Cubic TiV4W from first principles

The starting structure is a calculated one from the Alexandria database (agm001186389).

How was it computed?
We optimised the atoms and lattice with plane-wave r2SCAN in our DFT code, keeping the symmetry. For comparison we relaxed it with the hybrid HSE06 (our DFT code), PBEsol (our DFT code) and the machine-learned potential SevenNet-l3i5.

Computing times, on virtual CPUs of a shared AMD EPYC server
Method | k-points | One run
r2SCAN (our DFT code) | 10×10×10 | 52 s on 1 CPU
r2SCAN (VASP) | 10×10×10 | not given
PBEsol (our DFT code) | 10×10×10 | 21 s on 1 CPU
r2SCAN (our DFT code, second run) | 10×10×10 | 27 s on 1 CPU
TM (VASP) | 10×10×10 | not given
HSEsol (our DFT code) | 8×8×8 | 37 s on 6 CPUs
HSE06 (our DFT code) | 8×8×8 | 37 s on 6 CPUs
SevenNet-l3i5 | n/a | under 1 s on 1 CPU
PBEsol+DMFT (w2dynamics) | 10×10×10 | not given
One run is the wall time to compute the 6-atom cell from scratch, at fixed geometry with those k-points, plus any analysis of its bands, orbitals and charges, which differs between methods. DMFT's k-points and times are for primitive cells, which can have fewer atoms, and one run covers its bands and all the iterations of its loop.

HSE06 tends to make a metal's bands too wide and its moments too large, so a GGA is often nearer to measurement. The density of states is a broadened average over interpolated bands, and can be 20% or more from the value at the Fermi level itself. A review of the runs doubts the density of states from HSEsol (our DFT code) and HSE06 (our DFT code), as the cell's symmetry or starting geometry may have kept it from a lower structure.

Where are the atoms?
The crystal is cubic (F-43m). Its primitive cell in POSCAR format:
TiV4W
1.0
-2.4745 -2.4745 3.4995
0 -4.949 0
2.4745 -2.4745 3.4995
Ti V W
1 4 1
Direct
0 0 0
0.3747 0.8759 0.3747
0.3747 0.3747 0.8759
0.3747 0.3747 0.3747
0.8759 0.3747 0.3747
0.75 0.75 0.75

What does the calculation predict?
Formation energy (eV/atom): r2SCAN gives −0.023, HSE06 gives −0.050, PBEsol gives −0.028, SevenNet-l3i5 gives 0.012
Volume per atom (Å³): r2SCAN gives 14.28, HSE06 gives 14.07, PBEsol gives 13.99, SevenNet-l3i5 gives 14.69
Bulk modulus (GPa): PBEsol gives 207, SevenNet-l3i5 gives 184
Density of states at E_F (states/eV per atom): r2SCAN gives 1.58, HSE06 gives 1.30, PBEsol gives 1.50
Shear modulus (GPa): PBEsol gives 44, SevenNet-l3i5 gives 45
Debye temperature from elasticity (K): PBEsol gives 316, SevenNet-l3i5 gives 321
Highest phonon at Γ (cm⁻¹): r2SCAN gives 386, PBEsol gives 401, SevenNet-l3i5 gives 280

It has no band gap in r2SCAN, and the states at the Fermi level are mainly V d. It has none in HSEsol or HSE06 either. Dynamical mean-field theory (PBEsol+DMFT in w2dynamics; U = 3.7 eV and J = 0.57 eV on Ti d; U = 4.9 eV and J = 0.64 eV on V d) describes the paramagnet at 600 K. Such results depend on U and J. The paramagnet is a Fermi liquid. It has a mass enhancement of 1.2 and no large unscreened d moment.

What is known of its stability?
At 0 K, r2SCAN finds no imaginary vibration at the zone centre, though HSE06 finds it unstable, with imaginary vibration at the zone centre (down to 55i cm⁻¹).